Crystal record: Mn2CrGaO5 (P63/mmc)

The starting structure is that of Zn2InGaO5 (P63/mmc), with Ga replaced by Cr, Zn replaced by Mn, and In replaced by Ga.

Method
VASP relaxed the atoms and the lattice in PBE+U, with PBE PAW potentials (O, Cr_pv, Mn_pv, Ga_d), a 520 eV cutoff, Gaussian smearing of 0.05 eV, U = 3.7 eV on Cr d, U = 3.9 eV on Mn d and 8×8×1 k-points along the computed cell's own vectors. r2SCAN was run once at that geometry, with no U, from the same starting spins. Its potential for Cr has the 3p shell in the core. The spins are collinear and spin–orbit coupling is left out, so no moment has an orbital part. An atom's moment is the part within a sphere round it, so the atoms' moments needn't add up to the cell's. In a test, such moments on V to Ni lay typically 0.2 to 0.4 μB from measured ordered moments. In a test, a search of spin orders like the one below ended with antiparallel spins for three in four known antiferromagnets, and with parallel ones for seven in eight ferromagnets.

Computing times, on virtual CPUs of a shared Intel Xeon server
Method | k-points | Work | Runs | Total CPU time
PBE+U (VASP) | 8×8×1 | 1 cell of 18 atoms, relaxed | 5 | 97 min
r2SCAN (VASP) | 8×8×1 | 1 cell of 18 atoms, fixed geometry | 1 | 80 min
A total includes any relaxation, mostly from another method's geometry, and further runs for band edges, spin states, other properties or references, whose cells and meshes can differ.

A machine-learned potential finds that the relaxed structure, once disturbed, distorts and gains about 86 meV per atom or more. In a metal, r2SCAN tends to overstate moments. The PBE+U formation energy is against the pure elements, each relaxed by the same method but with no U on Cr or Mn. It includes the fitted corrections of Wang et al. (2021) that the Materials Project uses: −0.687 eV for each O, −1.999 eV for each Cr and −1.668 eV for each Mn. In a test on known compounds, such values lay typically 0.05 eV per atom from measured enthalpies, and over 0.18 in one case of ten. It doesn't show whether the crystal is stable against other compounds.

Structure
The crystal is hexagonal, P63/mmc (No. 194), with a = 3.323 Å, c = 23.132 Å. These and the sites are of the conventional cell, and the computed one has 18 atoms.

Element | Site | Position | Spin moment in PBE+U (μB) | Spin moment in r2SCAN (μB)
O | 4f | 2/3, 1/3, 0.0410 | 0.02 | 0.04
O | 4e | 0, 0, 0.1619 | 0.04 | 0.11
O | 2d | 2/3, 1/3, 1/4 | −0.09 | −0.01
Cr | 2b | 0, 0, 1/4 | 3.15 | 3.07
Mn | 4f | 2/3, 1/3, 0.1314 | 4.55 | 4.44
Ga | 2a | 0, 0, 0 | 0.02 | 0.02

Results
Property | Method and value
Net spin moment of the 18-atom cell | PBE+U gives 26.00 μB, r2SCAN gives 25.97 μB
Formation energy | PBE+U gives −1.976 eV/atom
Volume | PBE+U gives 12.29 Å³ per atom

In PBE+U the state given has parallel spins, and no gap or one of under 0.1 eV. Its spins started with sizes of 4 μB on Cr and 5 μB on Mn. The crystal was first relaxed from a start with parallel spins, and two other patterns of signs were then tried at that geometry. The first state is the one given. The nearest other had antiparallel spins that cancel, and lay within 1 meV per atom of Cr or Mn of it, above or below. So small a difference leaves the true order open. The relaxation kept the symmetry of the atoms and their starting spins. Any distortions of under 0.02 Å were then averaged out.